Crystal record: Zr6B2CS3 (C2/m)

The starting structure is a calculated one from the Alexandria database (agm004603191).

r2SCAN: meta-GGA DFT (our DFT code), gave the structure
HSE06: hybrid DFT (our DFT code), at the r2SCAN geometry
PBEsol: plane-wave DFT (our DFT code), relaxed for itself
PET-OMat-S: machine-learned potential, relaxed for itself

Computing times, on virtual CPUs of a shared AMD EPYC server
Method | k-points | One run
r2SCAN (our DFT code) | 9×5×9 | 2 min on 1 CPU
r2SCAN (VASP) | 9×5×9 | not given
PBEsol (our DFT code) | 9×5×9 | 86 s on 1 CPU
r2SCAN+SOC (our DFT code) | 9×5×9 | 73 s on 4 CPUs
HSE06 (our DFT code) | 9×5×9 | 54 s on 12 CPUs
PET-OMat-S | n/a | under 1 s on 1 CPU
One run is the wall time to compute the 12-atom cell from scratch, at fixed geometry with those k-points, plus any analysis of its bands, orbitals and charges, which differs between methods.

The formation energy's elemental references include diamond-cubic C and the S8 molecule. HSE06 tends to make a metal's bands too wide and its moments too large, so a GGA is often nearer to measurement. The density of states is a broadened average over interpolated bands, and can be 20% or more from the value at the Fermi level itself.

data_Zr6B2CS3
_symmetry_space_group_name_H-M 'C2/m'
_symmetry_Int_Tables_number 12
_cell_length_a 15.843
_cell_length_b 3.504
_cell_length_c 7.307
_cell_angle_alpha 90
_cell_angle_beta 106.71
_cell_angle_gamma 90
loop_
_atom_site_label
_atom_site_fract_x
_atom_site_fract_y
_atom_site_fract_z
B1 0.6657 0 0.331
C1 0 0 0
S1 0 0 0.5
S2 0.3332 0 0.1665
Zr1 0.1558 0 0.1041
Zr2 0.1753 0 0.5615
Zr3 0.5096 0 0.2217

At 0 K, PBEsol finds no imaginary vibration at the zone centre.

Property | r2SCAN | HSE06 | PBEsol | PET-OMat-S
Formation energy (eV/atom) | −1.425 | n/a | −1.321 | −1.247
Volume per atom (Å³) | 16.19 | n/a | 15.64 | 16.16
Bulk modulus (GPa) | n/a | n/a | 157 | 144
Density of states within 0.4 eV of E_F (states/eV per atom) | 0.32 | 0.27 | 0.34 | n/a
Shear modulus (GPa) | n/a | n/a | 104 | 87
Debye temperature from elasticity (K) | n/a | n/a | 550 | 505
Highest phonon at Γ (cm⁻¹) | n/a | n/a | 570 | 556

It has no band gap in r2SCAN, and the states at the Fermi level are mainly Zr d. It has none in HSE06 either.